Relaxed structures: CaAu2In

In CaAu2In, one In atom in 8 was replaced by Zn, Ga or Sn. All runs used one cell of 32 atoms, in which the atoms and the lattice relaxed.

CaAu2In (P63/mmc), relaxed in BEEF-vdW (VASP):
{"group": "P6_3/mmc", "cell": {"a": 4.878, "c": 9.283}, "sites": [["Au", "4f", "1/3", "2/3", 0.5923], ["Ca", "2c", "1/3", "2/3", 0.25], ["In", "2a", 0, 0, 0]]}

CaAu2In (P63/mmc), relaxed in r2SCAN+SOC (our DFT code):
{"group": "P6_3/mmc", "cell": {"a": 4.72, "c": 9.121}, "sites": [["Au", "4f", "1/3", "2/3", 0.5902], ["Ca", "2c", "1/3", "2/3", 0.25], ["In", "2a", 0, 0, 0]]}

CaAu2In (P63/mmc), relaxed in HSE06 (our DFT code):
{"group": "P6_3/mmc", "cell": {"a": 4.762, "c": 9.152}, "sites": [["Au", "4f", "1/3", "2/3", 0.0888], ["Ca", "2d", "1/3", "2/3", 0.75], ["In", "2a", 0, 0, 0]]}

Zn substituting for In in CaAu2In (P63/mmc), 1 in 8, relaxed in r2SCAN (our DFT code):
{"group": "P-3m1", "cell": {"a": 9.423, "c": 9.148}, "sites": [["Au", "2d", "1/3", "2/3", 0.5862], ["Au", "2d", "1/3", "2/3", 0.9051], ["Au", "6i", 0.1604, 0.3208, 0.085], ["Au", "6i", 0.1673, 0.3346, 0.4065], ["Ca", "2d", "1/3", "2/3", 0.2437], ["Ca", "6i", 0.1657, 0.3315, 0.7489], ["In", "1b", 0, 0, 0.5], ["In", "3e", 0, 0.5, 0], ["In", "3f", 0, 0.5, 0.5], ["Zn", "1a", 0, 0, 0]]}

Zn substituting for In in CaAu2In (P63/mmc), 1 in 8, relaxed in PBEsol (our DFT code):
{"group": "P-3m1", "cell": {"a": 9.364, "c": 9.017}, "sites": [["Au", "2d", "1/3", "2/3", 0.5859], ["Au", "2d", "1/3", "2/3", 0.9055], ["Au", "6i", 0.1606, 0.3211, 0.085], ["Au", "6i", 0.1673, 0.3345, 0.407], ["Ca", "2d", "1/3", "2/3", 0.2437], ["Ca", "6i", 0.1658, 0.3316, 0.7489], ["In", "1b", 0, 0, 0.5], ["In", "3e", 0, 0.5, 0], ["In", "3f", 0, 0.5, 0.5], ["Zn", "1a", 0, 0, 0]]}

Zn substituting for In in CaAu2In (P63/mmc), 1 in 8, relaxed in BEEF-vdW (VASP):
{"group": "P-3m1", "cell": {"a": 9.689, "c": 9.311}, "sites": [["Au", "2d", "1/3", "2/3", 0.5879], ["Au", "2d", "1/3", "2/3", 0.9024], ["Au", "6i", 0.1602, 0.3203, 0.0878], ["Au", "6i", 0.1675, 0.335, 0.4039], ["Ca", "2d", "1/3", "2/3", 0.2436], ["Ca", "6i", 0.1658, 0.3317, 0.7483], ["In", "1b", 0, 0, 0.5], ["In", "3e", 0, 0.5, 0], ["In", "3f", 0, 0.5, 0.5], ["Zn", "1a", 0, 0, 0]]}

Zn substituting for In in CaAu2In (P63/mmc), 1 in 8, relaxed in HSE06 (our DFT code):
{"group": "P-3m1", "cell": {"a": 9.476, "c": 9.161}, "sites": [["Au", "2d", "1/3", "2/3", 0.5853], ["Au", "2d", "1/3", "2/3", 0.9064], ["Au", "6i", 0.1614, 0.3228, 0.0845], ["Au", "6i", 0.1672, 0.3344, 0.4083], ["Ca", "2d", "1/3", "2/3", 0.2445], ["Ca", "6i", 0.1657, 0.3314, 0.7492], ["In", "1b", 0, 0, 0.5], ["In", "3e", 0, 0.5, 0], ["In", "3f", 0, 0.5, 0.5], ["Zn", "1a", 0, 0, 0]]}

Ga substituting for In in CaAu2In (P63/mmc), 1 in 8, relaxed in r2SCAN (our DFT code):
{"group": "P-3m1", "cell": {"a": 9.43, "c": 9.145}, "sites": [["Au", "2d", "1/3", "2/3", 0.5879], ["Au", "2d", "1/3", "2/3", 0.9075], ["Au", "6i", 0.1611, 0.3221, 0.0865], ["Au", "6i", 0.1672, 0.3344, 0.4079], ["Ca", "2d", "1/3", "2/3", 0.2452], ["Ca", "6i", 0.166, 0.3321, 0.749], ["Ga", "1a", 0, 0, 0], ["In", "1b", 0, 0, 0.5], ["In", "3e", 0, 0.5, 0], ["In", "3f", 0, 0.5, 0.5]]}

Ga substituting for In in CaAu2In (P63/mmc), 1 in 8, relaxed in PBEsol (our DFT code):
{"group": "P-3m1", "cell": {"a": 9.373, "c": 9.012}, "sites": [["Au", "2d", "1/3", "2/3", 0.5873], ["Au", "2d", "1/3", "2/3", 0.9078], ["Au", "6i", 0.161, 0.3221, 0.0864], ["Au", "6i", 0.1672, 0.3343, 0.4082], ["Ca", "2d", "1/3", "2/3", 0.2452], ["Ca", "6i", 0.1662, 0.3324, 0.7488], ["Ga", "1a", 0, 0, 0], ["In", "1b", 0, 0, 0.5], ["In", "3e", 0, 0.5, 0], ["In", "3f", 0, 0.5, 0.5]]}

Ga substituting for In in CaAu2In (P63/mmc), 1 in 8, relaxed in BEEF-vdW (VASP):
{"group": "P-3m1", "cell": {"a": 9.708, "c": 9.284}, "sites": [["Au", "2d", "1/3", "2/3", 0.5897], ["Au", "2d", "1/3", "2/3", 0.9054], ["Au", "6i", 0.161, 0.322, 0.0892], ["Au", "6i", 0.1673, 0.3345, 0.4055], ["Ca", "2d", "1/3", "2/3", 0.2448], ["Ca", "6i", 0.1663, 0.3327, 0.749], ["Ga", "1a", 0, 0, 0], ["In", "1b", 0, 0, 0.5], ["In", "3e", 0, 0.5, 0], ["In", "3f", 0, 0.5, 0.5]]}

Ga substituting for In in CaAu2In (P63/mmc), 1 in 8, relaxed in HSE06 (our DFT code):
{"group": "P-3m1", "cell": {"a": 9.475, "c": 9.164}, "sites": [["Au", "2d", "1/3", "2/3", 0.5865], ["Au", "2d", "1/3", "2/3", 0.9088], ["Au", "6i", 0.1613, 0.3226, 0.0854], ["Au", "6i", 0.1671, 0.3343, 0.4095], ["Ca", "2d", "1/3", "2/3", 0.2456], ["Ca", "6i", 0.1661, 0.3322, 0.749], ["Ga", "1a", 0, 0, 0], ["In", "1b", 0, 0, 0.5], ["In", "3e", 0, 0.5, 0], ["In", "3f", 0, 0.5, 0.5]]}

Sn substituting for In in CaAu2In (P63/mmc), 1 in 8, relaxed in r2SCAN (our DFT code):
{"group": "P-3m1", "cell": {"a": 9.485, "c": 9.132}, "sites": [["Au", "2d", "1/3", "2/3", 0.5912], ["Au", "2d", "1/3", "2/3", 0.91], ["Au", "6i", 0.1666, 0.3333, 0.4119], ["Au", "6i", 0.1678, 0.3356, 0.0926], ["Ca", "2d", "1/3", "2/3", 0.2513], ["Ca", "6i", 0.1659, 0.3318, 0.7506], ["In", "1b", 0, 0, 0.5], ["In", "3e", 0, 0.5, 0], ["In", "3f", 0, 0.5, 0.5], ["Sn", "1a", 0, 0, 0]]}

Sn substituting for In in CaAu2In (P63/mmc), 1 in 8, relaxed in PBEsol (our DFT code):
{"group": "P-3m1", "cell": {"a": 9.426, "c": 9.002}, "sites": [["Au", "2d", "1/3", "2/3", 0.5907], ["Au", "2d", "1/3", "2/3", 0.9109], ["Au", "6i", 0.1666, 0.3332, 0.4119], ["Au", "6i", 0.1674, 0.3349, 0.0919], ["Ca", "2d", "1/3", "2/3", 0.2512], ["Ca", "6i", 0.1663, 0.3325, 0.7504], ["In", "1b", 0, 0, 0.5], ["In", "3e", 0, 0.5, 0], ["In", "3f", 0, 0.5, 0.5], ["Sn", "1a", 0, 0, 0]]}

Sn substituting for In in CaAu2In (P63/mmc), 1 in 8, relaxed in BEEF-vdW (VASP):
{"group": "P-3m1", "cell": {"a": 9.767, "c": 9.269}, "sites": [["Au", "2d", "1/3", "2/3", 0.5929], ["Au", "2d", "1/3", "2/3", 0.9079], ["Au", "6i", 0.1667, 0.3334, 0.4099], ["Au", "6i", 0.1678, 0.3356, 0.0943], ["Ca", "2d", "1/3", "2/3", 0.2504], ["Ca", "6i", 0.1659, 0.3318, 0.7513], ["In", "1b", 0, 0, 0.5], ["In", "3e", 0, 0.5, 0], ["In", "3f", 0, 0.5, 0.5], ["Sn", "1a", 0, 0, 0]]}

Sn substituting for In in CaAu2In (P63/mmc), 1 in 8, relaxed in r2SCAN+SOC (our DFT code):
{"group": "P-3m1", "cell": {"a": 9.441, "c": 9.124}, "sites": [["Au", "2d", "1/3", "2/3", 0.591], ["Au", "2d", "1/3", "2/3", 0.9103], ["Au", "6i", 0.1666, 0.3333, 0.4119], ["Au", "6i", 0.1676, 0.3352, 0.0925], ["Ca", "2d", "1/3", "2/3", 0.2512], ["Ca", "6i", 0.1661, 0.3321, 0.7505], ["In", "1b", 0, 0, 0.5], ["In", "3e", 0, 0.5, 0], ["In", "3f", 0, 0.5, 0.5], ["Sn", "1a", 0, 0, 0]]}

Sn substituting for In in CaAu2In (P63/mmc), 1 in 8, relaxed in HSE06 (our DFT code):
{"group": "P-3m1", "cell": {"a": 9.524, "c": 9.153}, "sites": [["Au", "2d", "1/3", "2/3", 0.5893], ["Au", "2d", "1/3", "2/3", 0.9114], ["Au", "6i", 0.1666, 0.3332, 0.4131], ["Au", "6i", 0.1673, 0.3345, 0.0909], ["Ca", "2d", "1/3", "2/3", 0.2509], ["Ca", "6i", 0.166, 0.3321, 0.7503], ["In", "1b", 0, 0, 0.5], ["In", "3e", 0, 0.5, 0], ["In", "3f", 0, 0.5, 0.5], ["Sn", "1a", 0, 0, 0]]}
